Relaxed structures: MgAl2O4

In MgAl2O4, one O atom in 16 (site 2 of 4) was replaced by N, F or P. All runs used one cell of 28 atoms, in which the atoms and the lattice relaxed.

N substituting for O (site 2 of 4) in MgAl2O4 (R3m), 1 in 16, spin-polarized, relaxed in PBE (VASP):
28
Lattice="-5.7516 0 0 2.8758 -4.981 0 -2.8758 1.6603 9.5433" pbc="T T T"
Al 0 -3.321 0.679
O -1.494 -4.183 1.301
O 1.494 -4.183 1.301
O -2.876 -1.66 1.324
O 0 -1.596 1.301
Al -2.876 -3.27 2.396
Al -4.27 -0.856 2.396
Al -1.482 -0.856 2.396
O -4.187 -2.417 3.401
O -1.565 -2.417 3.401
O -2.876 -0.147 3.401
O -5.752 0 3.519
Mg 0 -3.321 4.046
Mg -2.876 -1.66 4.751
Al -5.752 0 5.438
N 0 -3.321 6.041
O -2.876 -3.258 6.087
O -4.259 -0.862 6.087
O -1.493 -0.862 6.087
Al -4.352 -2.513 7.204
Al -1.4 -2.513 7.204
Al -2.876 0.044 7.204
O -5.752 -1.794 8.221
O -7.306 0.897 8.221
O -4.198 0.897 8.221
O -2.876 -1.66 8.302
Mg -5.752 0 8.912
Mg 0 -3.321 9.538

N substituting for O (site 2 of 4) in MgAl2O4 (R3m), 1 in 16, spin-polarized, relaxed in LAK (VASP):
28
Lattice="-5.7064 0 0 2.8532 -4.9419 0 -2.8532 1.6473 9.4622" pbc="T T T"
Al 0 -3.295 0.666
O -1.482 -4.15 1.29
O 1.482 -4.15 1.29
O -2.853 -1.647 1.315
O 0 -1.583 1.29
Al -2.853 -3.247 2.374
Al -4.239 -0.847 2.374
Al -1.468 -0.847 2.374
O -4.153 -2.398 3.374
O -1.553 -2.398 3.374
O -2.853 -0.146 3.374
O -5.706 0 3.484
Mg 0 -3.295 4.006
Mg -2.853 -1.647 4.712
Al -5.706 0 5.388
N 0 -3.295 5.986
O -2.853 -3.231 6.037
O -4.225 -0.855 6.037
O -1.482 -0.855 6.037
Al -4.314 -2.491 7.143
Al -1.392 -2.491 7.143
Al -2.853 0.04 7.143
O -5.706 -1.781 8.155
O -2.853 -1.647 8.229
O -7.248 0.89 8.155
O -4.164 0.89 8.155
Mg -5.706 0 8.839
Mg 0 -3.295 9.458

F substituting for O (site 2 of 4) in MgAl2O4 (R3m), 1 in 16, relaxed in PBE (VASP):
28
Lattice="-5.7996 0 0 2.8998 -5.0226 0 -2.8998 1.6742 9.5989" pbc="T T T"
Al 0 -3.348 0.736
O -1.507 -4.218 1.301
O 1.507 -4.218 1.301
O -2.9 -1.674 1.332
O 0 -1.608 1.301
Al -2.9 -3.306 2.409
Al -4.313 -0.858 2.409
Al -1.487 -0.858 2.409
O -4.22 -2.437 3.427
O -1.579 -2.437 3.427
O -2.9 -0.149 3.427
O -5.8 0 3.469
Mg 0 -3.348 4.019
Mg -2.9 -1.674 4.78
Al -5.8 0 5.463
F 0 -3.348 6.048
O -2.9 -3.26 6.161
O -4.273 -0.881 6.161
O -1.527 -0.881 6.161
Al -4.314 -2.491 7.297
Al -1.486 -2.491 7.297
Al -2.9 -0.041 7.297
O -5.8 -1.835 8.205
O -7.388 0.917 8.205
O -4.211 0.917 8.205
O -2.9 -1.674 8.398
Mg -5.8 0 8.945
Mg 0 -3.348 9.594

F substituting for O (site 2 of 4) in MgAl2O4 (R3m), 1 in 16, relaxed in LAK (VASP):
28
Lattice="-5.7522 0 0 2.8761 -4.9815 0 -2.8761 1.6605 9.519" pbc="T T T"
Al 0 -3.321 0.722
O -1.495 -4.184 1.285
O 1.495 -4.184 1.285
O -2.876 -1.661 1.321
O 0 -1.595 1.285
Al -2.876 -3.281 2.386
Al -4.279 -0.85 2.386
Al -1.473 -0.85 2.386
O -4.187 -2.418 3.397
O -1.565 -2.418 3.397
O -2.876 -0.146 3.397
O -5.752 0 3.428
Mg 0 -3.321 4.008
Mg -2.876 -1.661 4.738
Al -5.752 0 5.409
F 0 -3.321 6.019
O -2.876 -3.231 6.112
O -4.236 -0.875 6.112
O -1.516 -0.875 6.112
Al -4.278 -2.47 7.235
Al -1.474 -2.47 7.235
Al -2.876 -0.042 7.235
O -5.752 -1.819 8.141
O -7.328 0.91 8.141
O -4.177 0.91 8.141
O -2.876 -1.661 8.323
Mg -5.752 0 8.874
Mg 0 -3.321 9.514
